Relaxed structures: Pd4SiGe

In Pd4SiGe, every Pd atom was replaced by Co, Ni or Pt. Each began in the structure of Pd4SiGe, and the atoms and the lattice relaxed within its symmetry.

Pd4SiGe (Imma), relaxed in PBEsol (our DFT code):
{"group": "Imma", "cell": {"a": 5.294, "b": 5.302, "c": 12.601}, "sites": [["Ge", "4e", 0, 0.25, 0.8812], ["Pd", "4e", 0, 0.25, 0.0696], ["Pd", "4e", 0, 0.25, 0.561], ["Pd", "8g", 0.25, 0.0018, 0.25], ["Si", "4e", 0, 0.25, 0.3764]]}

Pd4SiGe (Imma), relaxed in vdW-DF3-opt2 (Quantum ESPRESSO):
{"group": "Imma", "cell": {"a": 5.341, "b": 5.348, "c": 12.683}, "sites": [["Ge", "4e", 0, 0.25, 0.3812], ["Pd", "4e", 0, 0.25, 0.0608], ["Pd", "4e", 0, 0.25, 0.5695], ["Pd", "8g", 0.25, 0.0017, 0.75], ["Si", "4e", 0, 0.25, 0.8762]]}

Co4SiGe (Imma), spin-polarized, relaxed in PBEsol (our DFT code):
{"group": "Imma", "cell": {"a": 4.874, "b": 4.879, "c": 11.529}, "sites": [["Co", "4e", 0, 0.25, 0.4117], ["Co", "4e", 0, 0.25, 0.9235], ["Co", "8g", 0.25, 0.0001, 0.75], ["Ge", "4e", 0, 0.25, 0.6103], ["Si", "4e", 0, 0.25, 0.1181]]}

Co4SiGe (Imma), spin-polarized, relaxed in r2SCAN (our DFT code):
{"group": "Imma", "cell": {"a": 4.924, "b": 4.938, "c": 11.544}, "sites": [["Co", "4e", 0, 0.25, 0.3274], ["Co", "4e", 0, 0.25, 0.8398], ["Co", "8f", 0.2499, 0, 0.5], ["Ge", "4e", 0, 0.25, 0.6392], ["Si", "4e", 0, 0.25, 0.1302]]}

Co4SiGe (Imma), spin-polarized, relaxed in HSE06 (our DFT code) (doubtful):
{"group": "Imma", "cell": {"a": 5.108, "b": 5.124, "c": 11.802}, "sites": [["Co", "4e", 0, 0.25, 0.337], ["Co", "4e", 0, 0.25, 0.8426], ["Co", "8f", 0.245, 0, 0], ["Ge", "4e", 0, 0.25, 0.6413], ["Si", "4e", 0, 0.25, 0.139]]}

Ni4SiGe (Imma), relaxed in PBEsol (our DFT code):
{"group": "Imma", "cell": {"a": 4.854, "b": 4.861, "c": 11.77}, "sites": [["Ge", "4e", 0, 0.25, 0.6153], ["Ni", "4e", 0, 0.25, 0.4225], ["Ni", "4e", 0, 0.25, 0.931], ["Ni", "8g", 0.25, 0.0023, 0.25], ["Si", "4e", 0, 0.25, 0.1204]]}

Ni4SiGe (Imma), relaxed in r2SCAN (our DFT code):
{"group": "Imma", "cell": {"a": 4.874, "b": 4.883, "c": 11.773}, "sites": [["Ge", "4e", 0, 0.25, 0.616], ["Ni", "4e", 0, 0.25, 0.4229], ["Ni", "4e", 0, 0.25, 0.9317], ["Ni", "8g", 0.25, 0.0025, 0.25], ["Si", "4e", 0, 0.25, 0.121]]}

Ni4SiGe (Imma), relaxed in HSE06 (our DFT code):
{"group": "Imma", "cell": {"a": 4.843, "b": 4.852, "c": 11.834}, "sites": [["Ge", "4e", 0, 0.25, 0.8826], ["Ni", "4e", 0, 0.25, 0.0739], ["Ni", "4e", 0, 0.25, 0.5654], ["Ni", "8g", 0.25, 0.0026, 0.25], ["Si", "4e", 0, 0.25, 0.3777]]}

Pt4SiGe (Imma), unstable to distortion according to a learned potential, relaxed in vdW-DF3-opt2 (Quantum ESPRESSO):
{"group": "Imma", "cell": {"a": 5.417, "b": 5.423, "c": 12.664}, "sites": [["Ge", "4e", 0, 0.25, 0.3834], ["Pt", "4e", 0, 0.25, 0.0575], ["Pt", "4e", 0, 0.25, 0.5698], ["Pt", "8g", 0.25, 0.0015, 0.75], ["Si", "4e", 0, 0.25, 0.8763]]}

Pt4SiGe (Imma), unstable to distortion according to a learned potential, relaxed in r2SCAN (our DFT code):
{"group": "Imma", "cell": {"a": 5.42, "b": 5.428, "c": 12.621}, "sites": [["Ge", "4e", 0, 0.25, 0.6179], ["Pt", "4e", 0, 0.25, 0.4318], ["Pt", "4e", 0, 0.25, 0.9447], ["Pt", "8g", 0.25, 0.0017, 0.25], ["Si", "4e", 0, 0.25, 0.1251]]}

Pt4SiGe (Imma), unstable to distortion according to a learned potential, relaxed in HSE06 (our DFT code):
{"group": "Imma", "cell": {"a": 5.393, "b": 5.402, "c": 12.637}, "sites": [["Ge", "4e", 0, 0.25, 0.619], ["Pt", "4e", 0, 0.25, 0.4334], ["Pt", "4e", 0, 0.25, 0.9458], ["Pt", "8g", 0.25, 0.0018, 0.25], ["Si", "4e", 0, 0.25, 0.1258]]}

Co4SiGe (Imma), held on the lattice of Pd4SiGe, spin-polarized, relaxed in PBEsol (our DFT code):
{"group": "Imma", "cell": {"a": 5.294, "b": 5.302, "c": 12.601}, "sites": [["Co", "4e", 0, 0.25, 0.103], ["Co", "4e", 0, 0.25, 0.5963], ["Co", "8g", 0.25, 0.0014, 0.25], ["Ge", "4e", 0, 0.25, 0.8792], ["Si", "4e", 0, 0.25, 0.3684]]}

Co4SiGe (Imma), held on the lattice of Pd4SiGe, spin-polarized, relaxed in r2SCAN (our DFT code) (doubtful):
{"group": "Imma", "cell": {"a": 5.342, "b": 5.352, "c": 12.626}, "sites": [["Co", "4e", 0, 0.25, 0.1027], ["Co", "4e", 0, 0.25, 0.6162], ["Co", "8g", 0.25, 0.0028, 0.25], ["Ge", "4e", 0, 0.25, 0.3802], ["Si", "4e", 0, 0.25, 0.8627]]}

Co4SiGe (Imma), held on the lattice of Pd4SiGe, spin-polarized, relaxed in HSE06 (our DFT code) (doubtful):
{"group": "Imma", "cell": {"a": 5.324, "b": 5.334, "c": 12.618}, "sites": [["Co", "4e", 0, 0.25, 0.0935], ["Co", "4e", 0, 0.25, 0.587], ["Co", "8g", 0.25, 0.0009, 0.25], ["Ge", "4e", 0, 0.25, 0.8869], ["Si", "4e", 0, 0.25, 0.3832]]}
